Relaxed structures: Ni2GeO4

In Ni2GeO4, the spins of the Ni atoms were started parallel, alternating in sign from one plane of Ni to the next, or absent. Indices refer to the conventional cell of the ordered crystal (Fd-3m). The atoms, the lattice and the sizes of the moments relaxed in each state.

Ni2GeO4 (Fd-3m), spins ferromagnetic, relaxed in PBEsol (VASP):
{"group": "Fd-3m", "origin": 2, "cell": {"a": 8.2}, "sites": [["Ge", "8a", 0.125, 0.125, 0.125], ["Ni", "16d", 0, 0, 0.5], ["O", "32e", 0.0015, 0.0015, 0.7485]]}

Ni2GeO4 (started in Fd-3m), spins alternating (001) planes, relaxed in PBEsol (VASP):
{"group": "I4_1/amd", "origin": 2, "cell": {"a": 5.794, "c": 8.224}, "sites": [["Ge", "4b", 0, 0.25, 0.375], ["Ni", "8c", 0, 0, 0], ["O", "16h", 0, 0.0026, 0.7522]]}

Ni2GeO4 (Fd-3m), no spin, relaxed in PBEsol (VASP):
{"group": "Fd-3m", "origin": 2, "cell": {"a": 8.192}, "sites": [["Ge", "8b", 0.125, 0.125, 0.625], ["Ni", "16c", 0, 0, 0], ["O", "32e", 0.0047, 0.0047, 0.2453]]}
